Relaxed structures: Zr3TaAl2C2

In Zr3TaAl2C2, one C atom in 8 (next to 6 Zr) was replaced by B, N or O. All runs used one cell of 32 atoms, in which the atoms and the lattice relaxed.

Zr3TaAl2C2 (P3m1), relaxed in PBEsol (VASP):
{"group": "P3m1", "cell": {"a": 3.226, "c": 14.35}, "sites": [["Al", "1b", "1/3", "2/3", 0.7484], ["Al", "1c", "2/3", "1/3", 0.2567], ["C", "1a", 0, 0, 0.0032], ["C", "1a", 0, 0, 0.491], ["Ta", "1b", "1/3", "2/3", 0.4104], ["Zr", "1b", "1/3", "2/3", 0.0929], ["Zr", "1c", "2/3", "1/3", 0.5828], ["Zr", "1c", "2/3", "1/3", 0.9145]]}

Zr3TaAl2C2 (P3m1), relaxed in revTPSS (VASP):
{"group": "P3m1", "cell": {"a": 3.235, "c": 14.386}, "sites": [["Al", "1b", "1/3", "2/3", 0.2517], ["Al", "1c", "2/3", "1/3", 0.743], ["C", "1a", 0, 0, 0.5091], ["C", "1a", 0, 0, 0.9967], ["Ta", "1b", "1/3", "2/3", 0.5899], ["Zr", "1b", "1/3", "2/3", 0.9066], ["Zr", "1c", "2/3", "1/3", 0.0858], ["Zr", "1c", "2/3", "1/3", 0.4171]]}

B substituting for C (next to 6 Zr) in Zr3TaAl2C2 (P3m1), 1 in 8, relaxed in PBEsol (VASP):
{"group": "P3m1", "cell": {"a": 6.481, "c": 14.35}, "sites": [["Al", "1b", "1/3", "2/3", 0.7415], ["Al", "1c", "2/3", "1/3", 0.2538], ["Al", "3d", 0.1692, 0.3385, 0.2522], ["Al", "3d", 0.3369, 0.1684, 0.7428], ["B", "1a", 0, 0, 0.9969], ["C", "1a", 0, 0, 0.5089], ["C", "3d", 0, 0.5, 0.509], ["C", "3d", 0.0001, 0.5, 0.9967], ["Ta", "1c", "2/3", "1/3", 0.5885], ["Ta", "3d", 0.1664, 0.3328, 0.5891], ["Zr", "1b", "1/3", "2/3", 0.0843], ["Zr", "1b", "1/3", "2/3", 0.4183], ["Zr", "1c", "2/3", "1/3", 0.9081], ["Zr", "3d", 0.1694, 0.3388, 0.9057], ["Zr", "3d", 0.3331, 0.1666, 0.4175], ["Zr", "3d", 0.3394, 0.1697, 0.0869]]}

N substituting for C (next to 6 Zr) in Zr3TaAl2C2 (P3m1), 1 in 8, relaxed in PBEsol (VASP):
{"group": "P3m1", "cell": {"a": 6.432, "c": 14.328}, "sites": [["Al", "1b", "1/3", "2/3", 0.7441], ["Al", "1c", "2/3", "1/3", 0.2505], ["Al", "3d", 0.1651, 0.3302, 0.2513], ["Al", "3d", 0.3318, 0.1659, 0.7435], ["C", "1a", 0, 0, 0.5089], ["C", "3d", 0, 0.5, 0.997], ["C", "3d", 0, 0.5, 0.5088], ["N", "1a", 0, 0, 0.9969], ["Ta", "1c", "2/3", "1/3", 0.5902], ["Ta", "3d", 0.1668, 0.3335, 0.59], ["Zr", "1b", "1/3", "2/3", 0.0868], ["Zr", "1b", "1/3", "2/3", 0.4163], ["Zr", "1c", "2/3", "1/3", 0.9061], ["Zr", "3d", 0.166, 0.332, 0.9074], ["Zr", "3d", 0.3318, 0.1659, 0.0853], ["Zr", "3d", 0.3334, 0.1667, 0.4167]]}

O substituting for C (next to 6 Zr) in Zr3TaAl2C2 (P3m1), 1 in 8, relaxed in PBEsol (VASP):
{"group": "P3m1", "cell": {"a": 6.425, "c": 14.309}, "sites": [["Al", "1b", "1/3", "2/3", 0.7441], ["Al", "1c", "2/3", "1/3", 0.2502], ["Al", "3d", 0.1641, 0.3281, 0.2512], ["Al", "3d", 0.3316, 0.1658, 0.7436], ["C", "1a", 0, 0, 0.5088], ["C", "3d", 0.0001, 0.5, 0.997], ["C", "3d", 0.0001, 0.5, 0.5087], ["O", "1a", 0, 0, 0.9969], ["Ta", "1c", "2/3", "1/3", 0.5904], ["Ta", "3d", 0.1667, 0.3335, 0.5902], ["Zr", "1b", "1/3", "2/3", 0.0877], ["Zr", "1b", "1/3", "2/3", 0.416], ["Zr", "1c", "2/3", "1/3", 0.9055], ["Zr", "3d", 0.1679, 0.3357, 0.9065], ["Zr", "3d", 0.3333, 0.1667, 0.4164], ["Zr", "3d", 0.3355, 0.1678, 0.0865]]}

O substituting for C (next to 6 Zr) in Zr3TaAl2C2 (P3m1), 1 in 8, relaxed in revTPSS (VASP):
{"group": "P3m1", "cell": {"a": 6.443, "c": 14.348}, "sites": [["Al", "1b", "1/3", "2/3", 0.7438], ["Al", "1c", "2/3", "1/3", 0.2505], ["Al", "3d", 0.1642, 0.3283, 0.2514], ["Al", "3d", 0.3314, 0.1657, 0.7433], ["C", "1a", 0, 0, 0.5089], ["C", "3d", 0, 0.5, 0.997], ["C", "3d", 0.0001, 0.5, 0.5088], ["O", "1a", 0, 0, 0.9969], ["Ta", "1c", "2/3", "1/3", 0.5907], ["Ta", "3d", 0.1667, 0.3335, 0.5905], ["Zr", "1b", "1/3", "2/3", 0.088], ["Zr", "1b", "1/3", "2/3", 0.4159], ["Zr", "1c", "2/3", "1/3", 0.9051], ["Zr", "3d", 0.168, 0.336, 0.9059], ["Zr", "3d", 0.3333, 0.1667, 0.4163], ["Zr", "3d", 0.3358, 0.1679, 0.0869]]}
